Computed properties of Mg2VPN4 (Fmm2)

This crystal was modelled from Zn2MnPN4 (I-42m) by replacing Zn by Mg, then replacing Mn by V.

The geometry is from PBEsol (our DFT code, 420 eV cutoff) under symmetry constraints. Single-point runs followed with MS-B86bl (VASP). Values from the machine-learned potential MACE-MPA-0 follow a separate relaxation.

Computing times, on virtual CPUs of a shared AMD EPYC server
Method | k-points | One run
PBEsol (our DFT code) | 6×6×5 | 87 s on 1 CPU
MS-B86bl (VASP) | 6×6×5 | not given
r2SCAN (VASP) | 6×6×5 | not given
HSE06 (our DFT code) | 6×6×5 | 1.8 min on 8 CPUs
MACE-MPA-0 | n/a | under 1 s on 1 CPU
PBEsol+DMFT (w2dynamics) | 12×12×12 | not given
One run is the wall time to compute the 16-atom cell from scratch, at fixed geometry with those k-points, plus any analysis of its bands, orbitals and charges, which differs between methods. DMFT's k-points and times are for primitive cells, which can have fewer atoms, and one run covers its bands and all the iterations of its loop.

To within 0.02 Å, the relaxed crystal has the higher symmetry I-42m. In a test of crystals so near a higher symmetry, about one in twenty had stopped over 1 meV per atom short of its minimum. The formation energy's elemental references include orthorhombic P. MS-B86bl is a meta-GGA “made simple”, meant for molecules on metals. The density of states is a broadened average over interpolated bands, and can be 20% or more from the value at the Fermi level itself. Bulk Mg2VPN4 was computed with one antiparallel order, which can lower its symmetry. At its relaxed geometry under PBEsol, the parallel order ends about 80 meV per magnetic atom higher, and no other order was tried.

Formation energy (eV/atom): PBEsol gives −0.809, MACE-MPA-0 gives −0.797
Volume per atom (Å³): PBEsol gives 11.03, MACE-MPA-0 gives 11.51
Bulk modulus (GPa): MACE-MPA-0 gives 145
Density of states within 0.4 eV of E_F (states/eV per atom): PBEsol gives 0.35, MS-B86bl gives 0.19

It has no band gap in PBEsol, and the states at the Fermi level are mainly V d. Dynamical mean-field theory (PBEsol+DMFT in w2dynamics; U = 5.8 eV and J = 0.64 eV on V d; a static U of 6 eV on N p and 2 eV on P p) describes the paramagnet at 600 K. Such results depend on U and J, and a gap is typically 0.6 eV off. The paramagnet is an insulator, whose states are 74% V d just below the gap and 71% just above. It has a gap of about 0.6 eV and unscreened d moments of up to 1.9 μB.

At 0 K, MACE-MPA-0 finds no imaginary vibration at the zone centre.

The crystal is orthorhombic (Fmm2). Its 16-atom cell in POSCAR format:
Mg2VPN4
1.0
-2.2108 2.2108 -4.5129
2.2108 -2.2108 -4.5129
-4.4237 -4.4237 0
N P V Mg
8 2 2 4
Direct
0.3775 0.825 0
0.8989 0.8989 0.7237
0.825 0.3775 0
0.3989 0.3989 0.7763
0.8775 0.325 0.5
0.3989 0.3989 0.2237
0.325 0.8775 0.5
0.8989 0.8989 0.2763
0.5 0.5 0
0 0 0.5
0.9998 0.9998 0
0.4998 0.4998 0.5
0.5 0 0.75
0 0.5 0.75
0 0.5 0.25
0.5 0 0.25